Computed properties of Ti5Cu3 (P4/mmm)

This crystal was derived from Ti5Ir3 (P4/mmm) by replacing Ir by Cu.

r2SCAN: meta-GGA DFT, gave the structure
HSE06: hybrid DFT, relaxed for itself
PBEsol: plane-wave DFT, relaxed for itself

Computing times, on virtual CPUs of a shared Intel Xeon server
Method | k-points | One run
r2SCAN | 12×12×3 | 80 s on 1 CPU
PBEsol | 12×12×3 | 70 s on 1 CPU
r2SCAN+rVV10 | 12×12×3 | 74 s on 1 CPU
HSE06 | 10×10×3 | 62 s on 6 CPUs
HISS | 10×10×3 | 71 s on 6 CPUs
One run is the wall time to compute the 8-atom cell from scratch, at fixed geometry with those k-points, plus any analysis of its bands, orbitals and charges, which differs between methods.

The resistivity is only the part that phonons cause in a perfect, ordered crystal, by the Boltzmann equation with harmonic phonons and no thermal expansion. In tests, half of 74 compounds measured 1.1 to 2 times r2SCAN's value, or 1.2 to 2.1 times PBEsol's, in part from their defects. A quarter measured more, carbides often several times as much, and a few about a third less than was computed. The mean over directions is the inverse of the mean conductivity, and is near a polycrystal's value. HSE06 tends to make a metal's bands too wide and its moments too large, so a GGA is often nearer to measurement.

Method | Formation energy (eV/atom) | Volume per atom (Å³) | Resistivity from phonons at 300 K (mean over directions), in μΩ cm | Bulk modulus (GPa)
r2SCAN | −0.098 | 14.95 | 41.5 | n/a
HSE06 | −0.060 | 15.08 | n/a | n/a
PBEsol | −0.103 | 14.60 | 37.7 | 137

It has no band gap in r2SCAN, and the states at the Fermi level are mainly Ti d. It has none in HSE06 or HISS either.

At 0 K, r2SCAN finds no imaginary vibration in a supercell of 400 atoms.

The crystal is tetragonal (P4/mmm). Its primitive cell in JSON:
{"lattice_angstrom": [[2.8977, 0.0, 0.0], [0.0, 2.8977, 0.0], [0.0, 0.0, 14.2424]], "species": ["Ti", "Ti", "Ti", "Ti", "Ti", "Cu", "Cu", "Cu"], "fractional": [[0.0, 0.0, 0.0], [0.0, 0.0, 0.2435], [0.0, 0.0, 0.7565], [0.5, 0.5, 0.3775], [0.5, 0.5, 0.6225], [0.0, 0.0, 0.5], [0.5, 0.5, 0.1204], [0.5, 0.5, 0.8796]]}